TaGa2Al (I4/mmm)

The starting structure is a calculated one from the Open Quantum Materials Database.

We optimised the atoms and lattice with plane-wave r2SCAN in our DFT code, keeping the symmetry. For comparison we relaxed it with PBEsol (our DFT code).

Computing times, on virtual CPUs of a shared Intel Xeon server
Method | k-points | One run
r2SCAN (our DFT code) | 11×11×11 | 63 s on 1 CPU
PBEsol (our DFT code) | 11×11×11 | 24 s on 1 CPU
TM (VASP) | 11×11×11 | not given
r2SCAN+SOC (our DFT code) | 11×11×11 | 61 s on 1 CPU
HSE06 (our DFT code) | 9×9×9 | 36 s on 4 CPUs
One run is the wall time to compute the 4-atom cell from scratch, at fixed geometry with those k-points, plus any analysis of its bands, orbitals and charges, which differs between methods.

The plasma energy is the unscreened one, from the bands' slopes on the Fermi surface, which was sampled on a fine grid of its own, and not on the k-mesh. It is not the plasmon's energy, which is shifted by transitions between bands. Among metals that have been measured, Drude fits to optical data mostly come within 10% of such values for simple and noble metals. They are up to about 40% lower for transition metals and their compounds, and lower still for strongly correlated ones. The mean over directions is a root mean square, and can be far from the value in any one direction: here the values in the basal plane and along c differ by a factor of up to 1.6. Spin-orbit coupling can matter with Ta: in tests on metals with 5d elements, it lowered the plasma energy by 5% typically and 17% at most. The resistivity is only the part that phonons cause in a perfect, ordered crystal, by the Boltzmann equation with harmonic phonons and no thermal expansion. In tests, half of 74 compounds measured 1.1 to 2 times r2SCAN's value, or 1.2 to 2.1 times PBEsol's, in part from their defects. A quarter measured more, carbides often several times as much, and a few about a third less than was computed. Spin-orbit coupling is left out, and can matter with Ta: in tests with Ta, W, Re, Ir and Pt, leaving it out put the resistivity 4 to 36% low. The mean over directions is the inverse of the mean conductivity, and is near a polycrystal's value.

The crystal is tetragonal (I4/mmm). Its primitive cell in extended XYZ format, in Å:
4
Lattice="-3.8083 0 0 0 3.8083 0 1.9041 -1.9041 -4.2649" pbc="T T T"
Al -1.904 1.904 0
Ga -1.904 0 -2.132
Ga 0 1.904 -2.132
Ta 0 0 0

At 0 K, r2SCAN finds no imaginary vibration in a supercell of 256 atoms.

Property | r2SCAN | PBEsol
Formation energy (eV/atom) | −0.226 | −0.232
Volume per atom (Å³) | 15.46 | 15.34
Resistivity from phonons at 300 K (mean over directions), in μΩ cm | n/a | 30.2
Drude plasma energy (mean over directions), in eV | 2.17 | 2.34

It has no band gap in r2SCAN, and the states at the Fermi level are mainly Ta d. It has none in HSE06 either.